Computed properties of Zr6Sn2Ge (P-62m)

Zr6Sn2Ge was built from Hf6Sn2Ge (P-62m) by replacing Hf by Zr.

How was it computed?
We optimised the atoms and lattice with plane-wave r2SCAN in VASP, keeping the symmetry. For comparison we relaxed it with PBEsol (VASP), the machine-learned potential SevenNet-0 and TM (VASP).

Computing times, on virtual CPUs of a shared Intel Xeon server
Method | k-points | One run
r2SCAN (VASP) | 5×5×8 | 2.9 min on 2 CPUs
PBEsol (VASP) | 5×5×8 | 2.9 min on 1 CPU
TM (VASP) | 5×5×8 | 13 min on 8 CPUs
SevenNet-0 | n/a | under 1 s on 1 CPU
One run is the wall time to compute the 9-atom cell from scratch, at fixed geometry with those k-points, plus any analysis of its bands, orbitals and charges, which differs between methods.

TM is Tao and Mo's meta-GGA, which comes from an expansion of the density matrix. The density of states is a broadened average over interpolated bands, and can be 20% or more from the value at the Fermi level itself.

Where are the atoms?
data_Zr6Sn2Ge
_symmetry_space_group_name_H-M 'P-62m'
_symmetry_Int_Tables_number 189
_cell_length_a 7.71
_cell_length_b 7.71
_cell_length_c 3.863
_cell_angle_alpha 90
_cell_angle_beta 90
_cell_angle_gamma 120
loop_
_atom_site_label
_atom_site_fract_x
_atom_site_fract_y
_atom_site_fract_z
Ge1 0 0 0.5
Sn1 0.3333 0.6667 0
Zr1 0 0.248 0
Zr2 0 0.605 0.5

What is known of its stability?
At 0 K, SevenNet-0 finds no imaginary vibration in a supercell of 18 atoms.

What does the calculation predict?
Property | r2SCAN | PBEsol | SevenNet-0 | TM
Formation energy (eV/atom) | −0.674 | −0.662 | −0.586 | −0.738
Volume per atom (Å³) | 22.10 | 21.46 | 22.45 | 21.73
Bulk modulus (GPa) | n/a | n/a | 102 | n/a
Density of states within 0.4 eV of E_F (states/eV per atom) | 0.54 | 0.66 | n/a | 0.60

It has no band gap in r2SCAN, and the states at the Fermi level are mainly Zr d.